Relaxed structures: ScCr2Pd9

One point defect at a time was put into ScCr2Pd9: Pd-on-Sc antisite; Pd vacancy (site 3 of 4). The perfect cell has 48 atoms. Its lattice was held, and the atoms relaxed.

ScCr2Pd9 (P4/mmm), spin-polarized, not the ground state, relaxed in r2SCAN:
{"group": "P4/mmm", "cell": {"a": 3.916, "c": 11.788}, "sites": [["Cr", "2g", 0, 0, 0.3385], ["Pd", "1c", 0.5, 0.5, 0], ["Pd", "2e", 0, 0.5, 0.5], ["Pd", "2h", 0.5, 0.5, 0.3349], ["Pd", "4i", 0, 0.5, 0.171], ["Sc", "1a", 0, 0, 0]]}

ScCr2Pd9 (P4/mmm), spin-polarized, not the ground state, relaxed in PBEsol:
{"group": "P4/mmm", "cell": {"a": 3.866, "c": 11.656}, "sites": [["Cr", "2g", 0, 0, 0.3383], ["Pd", "1c", 0.5, 0.5, 0], ["Pd", "2e", 0, 0.5, 0.5], ["Pd", "2h", 0.5, 0.5, 0.3362], ["Pd", "4i", 0, 0.5, 0.1734], ["Sc", "1a", 0, 0, 0]]}

A neutral Pd-on-Sc antisite in ScCr2Pd9 (P4/mmm), 48-atom cell, spin-polarized, not the ground state, relaxed in r2SCAN:
{"group": "I4/mmm", "cell": {"a": 7.832, "c": 23.576}, "sites": [["Cr", "4e", 0, 0, 0.1695], ["Cr", "4e", 0, 0, 0.3305], ["Cr", "8g", 0, 0.5, 0.1679], ["Pd", "2a", 0, 0, 0], ["Pd", "8h", 0.249, 0.249, 0], ["Pd", "16m", 0.2491, 0.2491, 0.3327], ["Pd", "16n", 0, 0.2495, 0.0851], ["Pd", "16n", 0, 0.2495, 0.4149], ["Pd", "16n", 0, 0.2506, 0.2497], ["Sc", "2b", 0, 0, 0.5], ["Sc", "4c", 0, 0.5, 0]]}

A neutral Pd-on-Sc antisite in ScCr2Pd9 (P4/mmm), 48-atom cell, spin-polarized, not the ground state, relaxed in PBEsol:
{"group": "I4/mmm", "cell": {"a": 7.732, "c": 23.311}, "sites": [["Cr", "4e", 0, 0, 0.1699], ["Cr", "4e", 0, 0, 0.3306], ["Cr", "8g", 0, 0.5, 0.1679], ["Pd", "2a", 0, 0, 0], ["Pd", "8h", 0.2493, 0.2493, 0], ["Pd", "16m", 0.2498, 0.2498, 0.168], ["Pd", "16n", 0, 0.2496, 0.0864], ["Pd", "16n", 0, 0.2498, 0.4135], ["Pd", "16n", 0, 0.2504, 0.2501], ["Sc", "2b", 0, 0, 0.5], ["Sc", "4c", 0, 0.5, 0]]}

A neutral Pd vacancy (site 3 of 4) in ScCr2Pd9 (P4/mmm), 48-atom cell, spin-polarized, not the ground state, relaxed in r2SCAN:
{"group": "I4mm", "cell": {"a": 7.832, "c": 23.576}, "sites": [["Cr", "8c", 0.2493, 0.2493, 0.5804], ["Cr", "8c", 0.2497, 0.2497, 0.919], ["Pd", "2a", 0, 0, 0.0822], ["Pd", "2a", 0, 0, 0.2514], ["Pd", "2a", 0, 0, 0.582], ["Pd", "2a", 0, 0, 0.7501], ["Pd", "2a", 0, 0, 0.9176], ["Pd", "4b", 0, 0.5, 0.0818], ["Pd", "4b", 0, 0.5, 0.2511], ["Pd", "4b", 0, 0.5, 0.4173], ["Pd", "8d", 0, 0.2448, 0.4971], ["Pd", "8d", 0, 0.2457, 0.3382], ["Pd", "8d", 0, 0.2501, 0.1647], ["Pd", "8d", 0, 0.2505, 0.6649], ["Pd", "8d", 0, 0.2505, 0.8357], ["Pd", "8d", 0, 0.2513, 0.9996], ["Sc", "8c", 0.2495, 0.2495, 0.2501]]}

A neutral Pd vacancy (site 3 of 4) in ScCr2Pd9 (P4/mmm), 48-atom cell, spin-polarized, not the ground state, relaxed in PBEsol:
{"group": "I4mm", "cell": {"a": 7.732, "c": 23.311}, "sites": [["Cr", "8c", 0.2488, 0.2488, 0.5803], ["Cr", "8c", 0.2491, 0.2491, 0.9188], ["Pd", "2a", 0, 0, 0.0817], ["Pd", "2a", 0, 0, 0.2517], ["Pd", "2a", 0, 0, 0.581], ["Pd", "2a", 0, 0, 0.7501], ["Pd", "2a", 0, 0, 0.9181], ["Pd", "4b", 0, 0.5, 0.0811], ["Pd", "4b", 0, 0.5, 0.2511], ["Pd", "4b", 0, 0.5, 0.418], ["Pd", "8d", 0, 0.2447, 0.4966], ["Pd", "8d", 0, 0.2449, 0.3403], ["Pd", "8d", 0, 0.2502, 0.6635], ["Pd", "8d", 0, 0.2503, 0.1634], ["Pd", "8d", 0, 0.2508, 0.8367], ["Pd", "8d", 0, 0.251, 0.9998], ["Sc", "8c", 0.2492, 0.2492, 0.2503]]}
